Relaxed structures: ZrTiSi4

In ZrTiSi4, one Ti atom in 5 was replaced by Mo or Hf. All runs used one cell of 30 atoms, in which the atoms and the lattice relaxed.

Mo substituting for Ti in ZrTiSi4 (Amm2), 1 in 5, relaxed in r2SCAN:
30
Lattice="3.6164 7.1989 0 7.2254 -3.5957 0 -3.6127 1.7979 -7.1174" pbc="T T T"
Si 0 0 -6.472
Si 3.618 -0.009 -6.455
Si 0.004 3.594 -6.478
Si 3.612 3.605 -6.478
Si -0.001 7.208 -6.455
Zr -1.808 1.799 -5.585
Zr 1.808 1.796 -5.596
Zr 5.421 1.802 -5.593
Zr 1.808 5.403 -5.596
Zr 5.425 5.4 -5.585
Si 1.811 0.003 -3.462
Si 0.001 1.818 -3.476
Si 1.808 3.599 -3.452
Si 3.615 5.38 -3.476
Si 1.806 7.196 -3.462
Si 3.613 -1.798 -3.443
Si 5.412 0.001 -3.443
Si 3.609 1.798 -3.442
Si 7.233 1.805 -3.442
Si 5.43 3.602 -3.443
Mo 0 0 -1.55
Ti 3.602 -0.005 -1.458
Ti 7.235 -0.011 -1.461
Ti 3.607 3.615 -1.461
Ti 7.239 3.608 -1.458
Si 5.426 -1.799 -0.903
Si 1.806 1.797 -0.905
Si 5.421 1.802 -0.923
Si 9.036 1.806 -0.905
Si 5.416 5.402 -0.903

Mo substituting for Ti in ZrTiSi4 (Amm2), 1 in 5, relaxed in PBEsol:
30
Lattice="3.6085 7.1784 0 7.2116 -3.5864 0 -3.6058 1.7932 -6.9961" pbc="T T T"
Si 0 0 -6.324
Si 3.61 -0.006 -6.308
Si 0.004 3.584 -6.332
Si 3.604 3.594 -6.332
Si -0.001 7.184 -6.308
Zr -1.806 1.794 -5.508
Zr 1.805 1.791 -5.517
Zr 5.41 1.796 -5.515
Zr 1.803 5.387 -5.517
Zr 5.414 5.384 -5.508
Si 3.606 -1.793 -3.39
Si 1.809 0.002 -3.411
Si 5.401 0 -3.39
Si 0.001 1.811 -3.425
Si 3.603 1.794 -3.391
Si 7.218 1.798 -3.391
Si 1.804 3.589 -3.396
Si 5.419 3.592 -3.39
Si 3.607 5.367 -3.425
Si 1.8 7.176 -3.411
Mo 0 0 -1.504
Ti 3.597 -0.005 -1.422
Ti 7.219 -0.011 -1.426
Ti 3.601 3.603 -1.426
Ti 7.223 3.597 -1.422
Si 5.414 -1.793 -0.906
Si 1.804 1.794 -0.908
Si 5.41 1.796 -0.928
Si 9.016 1.798 -0.908
Si 5.406 5.385 -0.906

Hf substituting for Ti in ZrTiSi4 (Amm2), 1 in 5, relaxed in r2SCAN:
30
Lattice="3.6192 7.2425 0 7.2382 -3.6212 0 -3.6191 1.8106 -7.1857" pbc="T T T"
Si 0 0 -6.499
Si 3.616 0.028 -6.51
Si 0.007 3.628 -6.528
Si 3.613 3.615 -6.528
Si 0.003 7.215 -6.51
Zr -1.815 1.817 -5.658
Zr 1.807 1.82 -5.653
Zr 1.812 5.422 -5.653
Zr 5.434 5.426 -5.658
Zr 5.429 1.811 -5.639
Si 3.619 -1.811 -3.493
Si 1.831 0.001 -3.529
Si 5.423 0.002 -3.495
Si -0.006 1.836 -3.523
Si 3.619 1.816 -3.49
Si 7.239 1.805 -3.49
Si 1.81 3.621 -3.494
Si 5.434 3.62 -3.495
Si 3.625 5.407 -3.523
Si 1.788 7.242 -3.529
Hf 0 0 -1.477
Ti 3.604 0.009 -1.494
Ti 7.228 -0.004 -1.497
Ti 3.63 3.625 -1.497
Ti 7.254 3.613 -1.494
Si 5.4 -1.77 -0.877
Si 5.429 1.811 -0.914
Si 9.029 1.766 -0.881
Si 1.828 1.855 -0.881
Si 5.457 5.391 -0.877

Hf substituting for Ti in ZrTiSi4 (Amm2), 1 in 5, relaxed in PBEsol:
30
Lattice="3.6118 7.2203 0 7.2234 -3.61 0 -3.6117 1.805 -7.0571" pbc="T T T"
Si 3.608 0.026 -6.358
Si 0.005 3.616 -6.376
Si 3.607 3.604 -6.376
Si 0.004 7.194 -6.358
Si 0 0 -6.345
Zr -1.812 1.812 -5.571
Zr 1.803 1.816 -5.568
Zr 5.418 1.805 -5.554
Zr 1.809 5.404 -5.568
Zr 5.424 5.408 -5.571
Si 1.828 0.002 -3.471
Si -0.006 1.831 -3.467
Si 3.618 5.39 -3.467
Si 1.784 7.219 -3.471
Si 3.612 -1.805 -3.434
Si 5.41 0.002 -3.436
Si 3.611 1.811 -3.433
Si 7.224 1.799 -3.433
Si 1.806 3.61 -3.435
Si 5.425 3.608 -3.436
Ti 3.595 0.011 -1.453
Ti 7.212 -0.005 -1.456
Ti 3.623 3.615 -1.456
Ti 7.24 3.6 -1.453
Hf 0 0 -1.438
Si 5.387 -1.764 -0.885
Si 5.418 1.805 -0.918
Si 9.01 1.759 -0.89
Si 1.825 1.851 -0.89
Si 5.448 5.374 -0.885
